Relaxed structures: CoCl2

Biaxial strain was applied to CoCl2 in the (0001) plane. Positive strain is tensile. The atoms and the rest of the lattice relaxed, so that the only stress is the imposed one.

CoCl2 (R-3m), -0.75% biaxial strain in the (0001) plane, spin-polarized, relaxed in rev-vdW-DF2 (VASP):
{"group": "R-3m", "cell": {"a": 3.451, "c": 17.219}, "sites": [["Cl", "6c", 0, 0, 0.2547], ["Co", "3a", 0, 0, 0]]}

CoCl2 (R-3m), -1.5% biaxial strain in the (0001) plane, spin-polarized, relaxed in rev-vdW-DF2 (VASP):
{"group": "R-3m", "cell": {"a": 3.425, "c": 17.3}, "sites": [["Cl", "6c", 0, 0, 0.2544], ["Co", "3a", 0, 0, 0]]}

CoCl2 (R-3m), -2.25% biaxial strain in the (0001) plane, spin-polarized, relaxed in rev-vdW-DF2 (VASP):
{"group": "R-3m", "cell": {"a": 3.399, "c": 17.38}, "sites": [["Cl", "6c", 0, 0, 0.2541], ["Co", "3a", 0, 0, 0]]}

CoCl2 (R-3m), -2.25% biaxial strain in the (0001) plane, other dimensions held, spin-polarized, relaxed in rev-vdW-DF2 (VASP):
{"group": "R-3m", "cell": {"a": 3.399, "c": 17.135}, "sites": [["Cl", "6c", 0, 0, 0.2532], ["Co", "3a", 0, 0, 0]]}
